Relaxed structures: Cu4In3Sn

A uniaxial stress strained Cu4In3Sn along [100]. Positive strain is tensile. Indices refer to the conventional cell of the ordered crystal (Pmm2). The atoms and the rest of the lattice relaxed, so that the only stress is the imposed one.

Cu4In3Sn (Pmm2), relaxed in PBEsol (SIESTA):
{"group": "Pmm2", "cell": {"a": 3.469, "b": 4.109, "c": 9.887}, "sites": [["Cu", "1a", 0, 0, 0.4261], ["Cu", "1b", 0, 0.5, 0.572], ["Cu", "1c", 0.5, 0, 0.9284], ["Cu", "1d", 0.5, 0.5, 0.0735], ["In", "1a", 0, 0, 0.1481], ["In", "1b", 0, 0.5, 0.8483], ["In", "1c", 0.5, 0, 0.6525], ["Sn", "1d", 0.5, 0.5, 0.3511]]}

Cu4In3Sn (Pmm2), -2% uniaxial strain along [100], relaxed in PBE (VASP):
{"group": "Pmm2", "cell": {"a": 3.486, "b": 4.19, "c": 9.994}, "sites": [["Cu", "1a", 0, 0, 0.4246], ["Cu", "1b", 0, 0.5, 0.5734], ["Cu", "1c", 0.5, 0, 0.9272], ["Cu", "1d", 0.5, 0.5, 0.075], ["In", "1a", 0, 0, 0.1466], ["In", "1b", 0, 0.5, 0.8502], ["In", "1c", 0.5, 0, 0.651], ["Sn", "1d", 0.5, 0.5, 0.352]]}

Cu4In3Sn (Pmm2), -2% uniaxial strain along [100], relaxed in PBEsol (SIESTA):
{"group": "Pmm2", "cell": {"a": 3.4, "b": 4.152, "c": 9.909}, "sites": [["Cu", "1a", 0, 0, 0.4266], ["Cu", "1b", 0, 0.5, 0.5718], ["Cu", "1c", 0.5, 0, 0.9286], ["Cu", "1d", 0.5, 0.5, 0.073], ["In", "1a", 0, 0, 0.1492], ["In", "1b", 0, 0.5, 0.8475], ["In", "1c", 0.5, 0, 0.6534], ["Sn", "1d", 0.5, 0.5, 0.3498]]}

Cu4In3Sn (Pmm2), -1% uniaxial strain along [100], relaxed in PBE (VASP):
{"group": "Pmm2", "cell": {"a": 3.521, "b": 4.169, "c": 9.98}, "sites": [["Cu", "1a", 0, 0, 0.4243], ["Cu", "1b", 0, 0.5, 0.5735], ["Cu", "1c", 0.5, 0, 0.9271], ["Cu", "1d", 0.5, 0.5, 0.0753], ["In", "1a", 0, 0, 0.146], ["In", "1b", 0, 0.5, 0.8505], ["In", "1c", 0.5, 0, 0.6507], ["Sn", "1d", 0.5, 0.5, 0.3526]]}

Cu4In3Sn (Pmm2), -1% uniaxial strain along [100], relaxed in PBEsol (SIESTA):
{"group": "Pmm2", "cell": {"a": 3.435, "b": 4.13, "c": 9.9}, "sites": [["Cu", "1a", 0, 0, 0.4264], ["Cu", "1b", 0, 0.5, 0.5719], ["Cu", "1c", 0.5, 0, 0.9285], ["Cu", "1d", 0.5, 0.5, 0.0733], ["In", "1a", 0, 0, 0.1487], ["In", "1b", 0, 0.5, 0.8479], ["In", "1c", 0.5, 0, 0.6529], ["Sn", "1d", 0.5, 0.5, 0.3505]]}

Cu4In3Sn (Pmm2), +1% uniaxial strain along [100], relaxed in PBE (VASP):
{"group": "Pmm2", "cell": {"a": 3.593, "b": 4.136, "c": 9.936}, "sites": [["Cu", "1a", 0, 0, 0.4239], ["Cu", "1b", 0, 0.5, 0.5738], ["Cu", "1c", 0.5, 0, 0.9267], ["Cu", "1d", 0.5, 0.5, 0.0756], ["In", "1a", 0, 0, 0.1447], ["In", "1b", 0, 0.5, 0.8514], ["In", "1c", 0.5, 0, 0.6501], ["Sn", "1d", 0.5, 0.5, 0.3538]]}

Cu4In3Sn (Pmm2), +1% uniaxial strain along [100], relaxed in PBEsol (SIESTA):
{"group": "Pmm2", "cell": {"a": 3.504, "b": 4.09, "c": 9.872}, "sites": [["Cu", "1a", 0, 0, 0.426], ["Cu", "1b", 0, 0.5, 0.5721], ["Cu", "1c", 0.5, 0, 0.9282], ["Cu", "1d", 0.5, 0.5, 0.0737], ["In", "1a", 0, 0, 0.1474], ["In", "1b", 0, 0.5, 0.8488], ["In", "1c", 0.5, 0, 0.6521], ["Sn", "1d", 0.5, 0.5, 0.3517]]}

Cu4In3Sn (Pmm2), +2% uniaxial strain along [100], relaxed in PBE (VASP):
{"group": "Pmm2", "cell": {"a": 3.628, "b": 4.12, "c": 9.907}, "sites": [["Cu", "1a", 0, 0, 0.4237], ["Cu", "1b", 0, 0.5, 0.5738], ["Cu", "1c", 0.5, 0, 0.9265], ["Cu", "1d", 0.5, 0.5, 0.0758], ["In", "1a", 0, 0, 0.1444], ["In", "1b", 0, 0.5, 0.8518], ["In", "1c", 0.5, 0, 0.6497], ["Sn", "1d", 0.5, 0.5, 0.3542]]}

Cu4In3Sn (Pmm2), +2% uniaxial strain along [100], relaxed in PBEsol (SIESTA):
{"group": "Pmm2", "cell": {"a": 3.539, "b": 4.069, "c": 9.86}, "sites": [["Cu", "1a", 0, 0, 0.4256], ["Cu", "1b", 0, 0.5, 0.5724], ["Cu", "1c", 0.5, 0, 0.9279], ["Cu", "1d", 0.5, 0.5, 0.074], ["In", "1a", 0, 0, 0.1467], ["In", "1b", 0, 0.5, 0.8494], ["In", "1c", 0.5, 0, 0.6517], ["Sn", "1d", 0.5, 0.5, 0.3523]]}

Cu4In3Sn (Pmm2), +2% uniaxial strain along [100], other dimensions held, relaxed in PBE (VASP):
{"group": "Pmm2", "cell": {"a": 3.628, "b": 4.151, "c": 9.96}, "sites": [["Cu", "1a", 0, 0, 0.424], ["Cu", "1b", 0, 0.5, 0.5735], ["Cu", "1c", 0.5, 0, 0.9269], ["Cu", "1d", 0.5, 0.5, 0.0754], ["In", "1a", 0, 0, 0.1445], ["In", "1b", 0, 0.5, 0.8517], ["In", "1c", 0.5, 0, 0.6498], ["Sn", "1d", 0.5, 0.5, 0.3542]]}

Cu4In3Sn (Pmm2), +2% uniaxial strain along [100], other dimensions held, relaxed in PBEsol (SIESTA):
{"group": "Pmm2", "cell": {"a": 3.539, "b": 4.108, "c": 9.89}, "sites": [["Cu", "1a", 0, 0, 0.4259], ["Cu", "1b", 0, 0.5, 0.5719], ["Cu", "1c", 0.5, 0, 0.9284], ["Cu", "1d", 0.5, 0.5, 0.0736], ["In", "1a", 0, 0, 0.147], ["In", "1b", 0, 0.5, 0.8493], ["In", "1c", 0.5, 0, 0.6516], ["Sn", "1d", 0.5, 0.5, 0.3523]]}
